Computed properties of WPtS3Se (Cm)

WPtS3Se was built from SnPtS3Se (Cm; itself made from SnS2 by substitution) by replacing Sn by W.

Method
The geometry is from r2SCAN+rVV10 (our DFT code, 500 eV cutoff) under symmetry constraints. Values from rVV10 (our DFT code) follow a separate relaxation.

Computing times, on virtual CPUs of a shared AMD EPYC server
Method | k-points | One run
r2SCAN+rVV10 (our DFT code) | 11×7×11 | 3 min on 1 CPU
rVV10 (our DFT code) | 11×7×11 | 1.9 min on 1 CPU
r2SCAN (our DFT code) | 11×7×11 | 1.7 min on 1 CPU
TM (VASP) | 11×7×11 | not given
HSE06 (our DFT code) | 6×4×6 | 80 s on 2 CPUs
One run is the wall time to compute the 6-atom cell from scratch, at fixed geometry with those k-points, plus any analysis of its bands, orbitals and charges, which differs between methods.

A machine-learned potential finds that this structure, once disturbed, distorts and gains at least 39 meV per atom. The formation energy's elemental references include the S8 molecule. The density of states is a broadened average over interpolated bands, and can be 20% or more from the value at the Fermi level itself.

Structure
Monoclinic, Cm (No. 8), with a = 12.979 Å, b = 3.377 Å, c = 6.042 Å, β = 115.8°
S 2a (0.1392, 0, 0.491), 2a (0.3706, 0, 0.044), 2a (0.6050, 0, 0.933)
Se 2a (0.8840, 0, 0.553)
W 2a (0.5005, 0, 0.449)
Pt 2a (0.0006, 0, 0.029)

Properties
Formation energy (eV/atom): r2SCAN+rVV10 gives −0.389, rVV10 gives −0.345
Volume per atom (Å³): r2SCAN+rVV10 gives 19.86, rVV10 gives 20.42
Bulk modulus (GPa): rVV10 gives 44
Density of states at E_F (states/eV per atom): r2SCAN+rVV10 gives 0.50, rVV10 gives 0.57
Shear modulus (GPa): rVV10 gives 19
Highest phonon at Γ (cm⁻¹): r2SCAN+rVV10 gives 400, rVV10 gives 379

It has no band gap in r2SCAN+rVV10, and the states at the Fermi level are mainly S p, W d and Pt d.

Stability
At 0 K, r2SCAN+rVV10 finds no imaginary vibration at the zone centre.